Orthorhombic PtAlO4 from first principles

PtAlO4 was built from PtAlO4 (I41md) by rearranging the Al and Pt atoms into a pattern of space group Pmmm.

Method
The geometry is from r2SCAN (VASP, 520 eV cutoff) under symmetry constraints. Values from the machine-learned potential MACE-MPA-0, TPSS (VASP) and BEEF-vdW (VASP) follow a separate relaxation.

Computing times, on virtual CPUs of a shared Intel Xeon server
Method | k-points | One run
r2SCAN (VASP) | 10×5×5 | not given
r2SCAN (GPAW) | 10×5×5 | 5.1 min on 8 CPUs
BEEF-vdW (VASP) | 10×5×5 | not given
r2SCAN+SOC (VASP) | 10×5×5 | not given
TPSS (VASP) | 10×5×5 | not given
MACE-MPA-0 | n/a | under 1 s on 1 CPU
One run is the wall time to compute the 12-atom cell from scratch, at fixed geometry with those k-points, plus any analysis of its bands, orbitals and charges, which differs between methods.

BEEF-vdW is a GGA with nonlocal correlation for dispersion forces, fitted with surface chemistry in mind. The density of states is a broadened average over interpolated bands, and can be 20% or more from the value at the Fermi level itself.

Structure
data_PtAlO4
_symmetry_space_group_name_H-M 'Pmmm'
_symmetry_Int_Tables_number 47
_cell_length_a 3.034
_cell_length_b 6.303
_cell_length_c 6.308
_cell_angle_alpha 90
_cell_angle_beta 90
_cell_angle_gamma 90
loop_
_atom_site_label
_atom_site_fract_x
_atom_site_fract_y
_atom_site_fract_z
O1 0 0.1963 0
O2 0 0.3059 0.5
O3 0.5 0.5 0.1899
O4 0.5 0 0.2992
Al1 0 0.5 0
Pt1 0 0 0.5
Al2 0.5 0 0
Pt2 0.5 0.5 0.5

Properties
Property | r2SCAN | MACE-MPA-0 | TPSS | BEEF-vdW
Formation energy (eV/atom) | −1.578 | n/a | −1.409 | −1.395
Volume per atom (Å³) | 10.05 | 10.36 | 10.23 | 10.43
Density of states within 0.4 eV of E_F (states/eV per atom) | 0.50 | n/a | 0.52 | 0.55

It has no band gap in r2SCAN, and the states at the Fermi level are mainly O p and Pt d. The hybrid HSE06 in the program VASP has no result, as it failed a test of convergence.

Stability
At 0 K, PBEsol in the program VASP finds a vibration that is very soft or unstable.